Relaxed structures from a DFT study of Be on Si's site in Si3N4 (P63/m)

They can include metastable forms, forms that only their symmetry keeps from distorting, and reference structures, such as a clean host or a free molecule. Many lattices were held, and may come from another functional.

A supercell with the defect (1 Be, 48 N and 35 Si atoms, charge -2), relaxed in r2SCAN:
84
Lattice="3.8027 -6.5864 5.8111 -7.6053 0 5.8111 -3.8027 -6.5864 -5.8111" pbc="T T T"
N -2.796 -8.745 -2.182
N -6.215 -6.387 -2.179
N -2.417 -4.605 -2.181
N -1.034 -10.984 -0.742
Si -3.583 -9.268 -0.721
N -5.182 -8.562 -0.73
N -9.009 -6.794 -0.731
N -1.42 -6.79 -0.727
Si -6.221 -5.424 -0.737
Si -1.594 -5.071 -0.74
N -4.807 -4.42 -0.725
N -1.376 -1.963 -0.726
Be -0.21 -10.496 0.728
N -7.605 -8.779 0.718
N -0.007 -8.772 0.731
N -2.811 -8.73 0.725
Si -6.011 -8.104 0.727
Si -1.347 -7.778 0.725
Si -8.988 -7.729 0.728
N -6.193 -6.378 0.726
N -2.418 -4.611 0.726
Si -4.008 -3.916 0.716
N -3.804 -2.197 0.733
Si -2.217 -1.5 0.724
Si -9.227 -5.052 2.14
Si -2.375 -11.985 2.173
Si -5.393 -11.649 2.192
N -3.807 -10.982 2.172
N -1.032 -10.989 2.196
Si -3.584 -9.269 2.174
N -5.178 -8.557 2.18
N -9.005 -6.793 2.184
N -1.427 -6.791 2.18
Si -6.229 -5.428 2.181
Si 1.397 -5.433 2.182
Si -1.586 -5.076 2.177
N -7.6 -4.391 2.194
N -4.812 -4.418 2.177
N 0.004 -4.39 2.178
Si -7.407 -2.677 2.18
Si 0.208 -2.672 2.181
N -1.38 -1.969 2.177
N -6.225 -11.199 3.634
Si -0.223 -10.513 3.581
N -7.605 -8.78 3.615
N -2.795 -8.75 3.634
Si -6.018 -8.114 3.638
Si 1.579 -8.104 3.626
Si -8.981 -7.741 3.635
Si -1.38 -7.747 3.626
N -6.187 -6.38 3.634
N 1.389 -6.384 3.629
N -2.425 -4.617 3.632
Si -4.009 -3.914 3.63
N -6.587 -2.177 3.634
N -3.805 -2.2 3.625
Si -2.215 -1.512 3.632
Si -5.185 -1.151 3.635
Si -7.829 -10.509 3.686
N -0.004 -8.784 3.657
Si -5.422 -11.636 5.123
N -3.797 -10.977 5.072
Si -3.602 -9.264 5.083
N -5.174 -8.546 5.086
N -1.426 -6.796 5.086
Si -6.218 -5.436 5.094
Si 1.429 -5.4 5.086
Si -1.585 -5.069 5.089
N -7.601 -4.391 5.09
N -4.816 -4.406 5.083
N -0.005 -4.394 5.083
Si -7.4 -2.673 5.085
N -6.217 -11.198 6.537
N -2.785 -8.767 6.539
Si -6.068 -8.139 6.54
Si -1.385 -7.744 6.537
N -6.169 -6.376 6.539
N 1.39 -6.378 6.536
N -2.429 -4.621 6.539
Si -4.011 -3.911 6.547
N -6.589 -2.172 6.538
N -5.173 -8.544 7.994
N -1.423 -6.796 7.99
N -4.813 -4.404 7.992

A supercell with the defect (1 Be, 120 N and 89 Si atoms, charge -2), relaxed in r2SCAN:
210
Lattice="0 -13.1728 0 -11.408 -6.5864 0 0 0 -14.5277" pbc="T T T"
N -10.022 -17.785 -13.801
N -6.584 -15.36 -13.801
Si -9.869 -14.73 -13.801
Si -5.19 -14.333 -13.801
N -9.973 -12.964 -13.801
N -2.415 -12.964 -13.801
N -6.239 -11.211 -13.801
Si -7.817 -10.496 -13.801
Be -0.211 -10.495 -13.801
N -10.392 -8.761 -13.801
N -7.607 -8.781 -13.801
N -0.005 -8.774 -13.801
N -2.811 -8.73 -13.801
Si -6.011 -8.109 -13.801
Si -1.346 -7.783 -13.801
Si -8.989 -7.729 -13.801
N -6.191 -6.383 -13.801
N -2.424 -4.613 -13.801
Si -4.01 -3.914 -13.801
N -3.805 -2.198 -13.801
Si -2.217 -1.497 -13.801
Si -9.23 -18.223 -12.389
Si -7.406 -15.853 -12.35
Si -10.024 -12.024 -12.357
Si -2.373 -11.984 -12.355
Si -5.388 -11.655 -12.352
Si -11.204 -9.259 -12.351
Si -3.581 -9.27 -12.356
Si -1.591 -5.079 -12.351
N -8.972 -15.129 -12.346
N -5.228 -13.384 -12.348
N -8.626 -10.99 -12.345
N -3.81 -10.982 -12.346
N -1.036 -10.984 -12.331
N -5.182 -8.566 -12.346
N -9.004 -6.794 -12.343
N -1.421 -6.791 -12.347
Si -6.233 -5.429 -12.349
N -7.602 -4.394 -12.331
N -4.816 -4.42 -12.348
N 0 -4.391 -12.346
N -1.38 -1.968 -12.348
N -10.026 -17.782 -10.896
N -6.584 -15.354 -10.893
Si -9.823 -14.7 -10.905
Si -5.187 -14.33 -10.899
N -9.996 -12.966 -10.895
N -2.418 -12.971 -10.892
N -6.234 -11.209 -10.894
Si -7.815 -10.498 -10.897
Si -0.224 -10.51 -10.95
N -10.392 -8.761 -10.894
N -7.606 -8.783 -10.885
N 0 -8.78 -10.868
N -2.797 -8.745 -10.892
Si -6.012 -8.109 -10.899
Si -8.986 -7.737 -10.901
Si -1.376 -7.748 -10.905
N -6.189 -6.384 -10.893
N -2.425 -4.613 -10.894
Si -4.011 -3.915 -10.899
N -3.806 -2.199 -10.893
Si -2.218 -1.507 -10.899
Si -9.202 -18.235 -9.459
Si -2.407 -12.011 -9.454
Si -7.397 -15.849 -9.446
N -8.975 -15.135 -9.441
N -5.218 -13.38 -9.442
Si -10.027 -12.019 -9.448
Si -5.389 -11.653 -9.447
N -8.624 -10.997 -9.44
N -3.801 -10.976 -9.436
N -1.009 -10.997 -9.44
Si -11.201 -9.259 -9.446
Si -3.59 -9.26 -9.448
N -5.181 -8.561 -9.44
N -9.013 -6.792 -9.441
N -1.41 -6.791 -9.441
Si -6.225 -5.432 -9.445
Si -1.591 -5.071 -9.446
N -7.602 -4.392 -9.433
N -4.817 -4.415 -9.441
N 0 -4.39 -9.438
N -1.378 -1.968 -9.443
N -10.026 -17.788 -7.99
N -11.405 -15.367 -7.981
N -6.585 -15.351 -7.989
Si -9.816 -14.693 -7.993
Si -5.186 -14.328 -7.992
N -9.998 -12.965 -7.99
N -2.394 -12.963 -7.99
N -6.23 -11.204 -7.99
Si -7.814 -10.499 -7.991
Si -0.207 -10.501 -7.999
N -10.392 -8.76 -7.99
N -7.607 -8.782 -7.986
N -2.787 -8.756 -7.989
Si -6.014 -8.107 -7.991
Si -8.988 -7.739 -7.993
Si -1.378 -7.743 -7.993
N -6.192 -6.382 -7.989
N -2.426 -4.616 -7.989
Si -4.011 -3.911 -7.992
N -3.802 -2.194 -7.988
Si -2.211 -1.511 -7.993
Si -9.196 -18.238 -6.537
Si -7.395 -15.847 -6.537
N -8.976 -15.137 -6.537
N -5.215 -13.379 -6.537
Si -10.027 -12.018 -6.537
Si -2.413 -12.013 -6.537
Si -5.391 -11.653 -6.537
N -8.623 -10.998 -6.537
N -3.8 -10.976 -6.538
N -1.011 -10.996 -6.537
Si -11.2 -9.258 -6.537
Si -3.591 -9.259 -6.537
N -5.179 -8.558 -6.537
N -9.014 -6.792 -6.537
N -1.409 -6.792 -6.537
Si -6.222 -5.431 -6.537
Si -1.591 -5.069 -6.537
N -7.601 -4.392 -6.538
N -4.817 -4.412 -6.537
N 0 -4.389 -6.538
N -1.376 -1.967 -6.537
N -10.026 -17.788 -5.085
N -11.405 -15.367 -5.093
N -6.585 -15.351 -5.086
Si -9.816 -14.693 -5.081
Si -5.186 -14.328 -5.083
N -9.998 -12.965 -5.085
N -2.394 -12.963 -5.085
N -6.23 -11.204 -5.085
Si -7.814 -10.499 -5.083
Si -0.207 -10.501 -5.075
N -10.392 -8.76 -5.085
N -7.607 -8.782 -5.089
N -2.787 -8.756 -5.086
Si -6.014 -8.107 -5.083
Si -8.988 -7.739 -5.082
Si -1.378 -7.743 -5.081
N -6.192 -6.382 -5.086
N -2.426 -4.616 -5.085
Si -4.011 -3.911 -5.083
N -3.802 -2.194 -5.086
Si -2.211 -1.511 -5.082
Si -9.202 -18.235 -3.616
Si -7.397 -15.849 -3.629
N -8.975 -15.135 -3.634
N -5.218 -13.38 -3.633
Si -10.027 -12.02 -3.627
Si -2.408 -12.011 -3.62
Si -5.389 -11.653 -3.628
N -8.624 -10.997 -3.634
N -3.801 -10.976 -3.639
N -1.009 -10.997 -3.635
Si -11.201 -9.259 -3.629
Si -3.59 -9.26 -3.627
N -5.181 -8.561 -3.635
N -9.013 -6.792 -3.634
N -1.41 -6.791 -3.633
Si -6.225 -5.432 -3.63
Si -1.591 -5.071 -3.629
N -7.602 -4.392 -3.643
N -4.817 -4.415 -3.633
N 0 -4.39 -3.637
N -1.378 -1.968 -3.632
N -10.026 -17.782 -2.179
N -6.584 -15.354 -2.182
Si -9.823 -14.7 -2.17
Si -5.187 -14.33 -2.176
N -9.996 -12.966 -2.18
N -2.418 -12.971 -2.183
N -6.234 -11.209 -2.181
Si -7.815 -10.498 -2.178
N -10.392 -8.761 -2.18
N -7.606 -8.783 -2.19
N 0 -8.78 -2.206
N -2.797 -8.745 -2.183
Si -6.012 -8.109 -2.176
Si -8.986 -7.737 -2.174
Si -1.376 -7.748 -2.17
N -6.189 -6.384 -2.182
N -2.425 -4.613 -2.181
Si -4.011 -3.915 -2.176
N -3.806 -2.199 -2.182
Si -2.218 -1.507 -2.176
Si -0.224 -10.51 -2.125
Si -9.23 -18.223 -0.686
Si -7.406 -15.853 -0.725
N -8.972 -15.129 -0.729
N -5.228 -13.384 -0.727
Si -10.024 -12.024 -0.718
Si -2.373 -11.984 -0.72
Si -5.388 -11.655 -0.723
N -8.626 -10.99 -0.73
N -3.81 -10.982 -0.729
N -1.036 -10.984 -0.744
Si -11.204 -9.259 -0.724
Si -3.581 -9.27 -0.719
N -5.182 -8.566 -0.729
N -9.004 -6.794 -0.732
N -1.421 -6.791 -0.728
Si -6.233 -5.429 -0.726
Si -1.591 -5.079 -0.724
N -7.602 -4.394 -0.744
N -4.816 -4.42 -0.727
N 0 -4.391 -0.729
N -1.38 -1.968 -0.727

A supercell with the defect (1 Be, 48 N and 35 Si atoms, charge -2), relaxed in HSE06:
84
Lattice="3.7991 -6.5802 5.8041 -7.5982 0 5.8041 -3.7991 -6.5802 -5.8041" pbc="T T T"
N -2.792 -8.737 -2.179
N -6.209 -6.383 -2.176
N -2.416 -4.601 -2.179
N -1.035 -10.975 -0.739
Si -3.578 -9.261 -0.72
N -5.176 -8.555 -0.729
N -9.001 -6.787 -0.73
N -1.418 -6.782 -0.726
Si -6.216 -5.42 -0.737
Si -1.593 -5.065 -0.739
N -4.804 -4.416 -0.725
N -1.373 -1.963 -0.725
Be -0.211 -10.486 0.727
N -7.598 -8.771 0.716
N -0.007 -8.766 0.73
N -2.808 -8.721 0.724
Si -6.005 -8.099 0.726
Si -1.345 -7.771 0.724
Si -8.978 -7.721 0.727
N -6.187 -6.374 0.724
N -2.418 -4.606 0.725
Si -4.006 -3.913 0.715
N -3.801 -2.195 0.732
Si -2.214 -1.501 0.723
Si -9.219 -5.045 2.137
Si -2.374 -11.976 2.17
Si -5.389 -11.637 2.19
N -3.803 -10.972 2.169
N -1.032 -10.98 2.192
Si -3.578 -9.262 2.171
N -5.172 -8.551 2.178
N -8.997 -6.785 2.181
N -1.425 -6.784 2.178
Si -6.225 -5.425 2.178
Si 1.394 -5.43 2.18
Si -1.585 -5.069 2.174
N -7.593 -4.388 2.192
N -4.809 -4.415 2.174
N 0.004 -4.386 2.176
Si -7.398 -2.676 2.177
Si 0.21 -2.671 2.179
N -1.377 -1.969 2.174
N -6.22 -11.188 3.63
Si -0.224 -10.502 3.576
N -7.598 -8.772 3.61
N -2.791 -8.741 3.629
Si -6.012 -8.109 3.634
Si 1.578 -8.098 3.622
Si -8.971 -7.732 3.631
Si -1.377 -7.739 3.622
N -6.181 -6.376 3.63
N 1.388 -6.38 3.625
N -2.424 -4.612 3.628
Si -4.007 -3.91 3.625
N -6.579 -2.175 3.629
N -3.801 -2.198 3.621
Si -2.212 -1.513 3.627
Si -5.179 -1.149 3.63
Si -7.823 -10.498 3.682
N -0.003 -8.776 3.653
Si -5.417 -11.623 5.117
N -3.794 -10.967 5.067
Si -3.596 -9.256 5.076
N -5.167 -8.539 5.08
N -1.425 -6.788 5.079
Si -6.214 -5.433 5.088
Si 1.427 -5.397 5.08
Si -1.584 -5.063 5.082
N -7.594 -4.387 5.084
N -4.813 -4.404 5.077
N -0.005 -4.391 5.077
Si -7.391 -2.672 5.079
N -6.212 -11.185 6.529
N -2.781 -8.759 6.531
Si -6.061 -8.135 6.532
Si -1.382 -7.736 6.529
N -6.164 -6.372 6.532
N 1.388 -6.374 6.528
N -2.428 -4.616 6.531
Si -4.009 -3.907 6.54
N -6.581 -2.17 6.53
N -5.166 -8.537 7.985
N -1.422 -6.788 7.98
N -4.81 -4.4 7.983

A supercell with the defect (1 Be, 48 N and 35 Si atoms, charge -2), relaxed in PBEsol:
84
Lattice="3.8129 -6.6042 5.8211 -7.6259 0 5.8211 -3.8129 -6.6042 -5.8211" pbc="T T T"
N -2.793 -8.765 -2.186
N -6.235 -6.414 -2.185
N -2.431 -4.609 -2.185
N -1.045 -11.012 -0.733
Si -3.58 -9.296 -0.723
N -5.188 -8.596 -0.732
N -9.031 -6.801 -0.732
N -1.418 -6.799 -0.727
Si -6.245 -5.448 -0.739
Si -1.603 -5.074 -0.741
N -4.831 -4.434 -0.729
N -1.371 -1.977 -0.727
Be -0.221 -10.524 0.729
N -7.626 -8.803 0.718
N -0.009 -8.808 0.732
N -2.811 -8.747 0.726
Si -6.022 -8.139 0.728
Si -1.343 -7.793 0.727
Si -9.004 -7.74 0.73
N -6.212 -6.407 0.726
N -2.432 -4.615 0.727
Si -4.031 -3.926 0.717
N -3.815 -2.204 0.735
Si -2.219 -1.516 0.725
Si -9.257 -5.053 2.143
Si -2.387 -12.026 2.176
Si -5.412 -11.669 2.196
N -3.816 -11.013 2.175
N -1.042 -11.017 2.19
Si -3.58 -9.298 2.177
N -5.185 -8.591 2.184
N -9.026 -6.799 2.188
N -1.425 -6.8 2.183
Si -6.254 -5.454 2.184
Si 1.393 -5.458 2.186
Si -1.595 -5.079 2.18
N -7.622 -4.404 2.198
N -4.837 -4.433 2.18
N 0.004 -4.402 2.182
Si -7.414 -2.687 2.183
Si 0.221 -2.682 2.185
N -1.376 -1.984 2.18
N -6.249 -11.22 3.641
Si -0.235 -10.539 3.585
N -7.626 -8.805 3.62
N -2.792 -8.771 3.64
Si -6.03 -8.149 3.645
Si 1.588 -8.137 3.633
Si -8.997 -7.752 3.642
Si -1.375 -7.759 3.632
N -6.207 -6.409 3.64
N 1.39 -6.411 3.638
N -2.439 -4.621 3.638
Si -4.033 -3.923 3.636
N -6.593 -2.182 3.64
N -3.815 -2.206 3.631
Si -2.216 -1.528 3.637
Si -5.191 -1.145 3.641
Si -7.862 -10.535 3.694
N -0.003 -8.808 3.666
Si -5.441 -11.655 5.133
N -3.809 -11.008 5.081
Si -3.599 -9.291 5.091
N -5.18 -8.577 5.096
N -1.428 -6.804 5.094
Si -6.243 -5.462 5.103
Si 1.428 -5.423 5.096
Si -1.594 -5.072 5.097
N -7.622 -4.404 5.1
N -4.841 -4.422 5.093
N -0.004 -4.408 5.091
Si -7.407 -2.684 5.094
N -6.247 -11.213 6.548
Si -1.381 -7.756 6.549
N 1.389 -6.406 6.547
N -6.595 -2.176 6.549
N -2.781 -8.79 6.55
Si -6.082 -8.177 6.552
N -6.19 -6.406 6.552
N -2.443 -4.625 6.55
Si -4.035 -3.92 6.559
N -5.179 -8.575 8.008
N -1.426 -6.804 8.004
N -4.837 -4.418 8.008
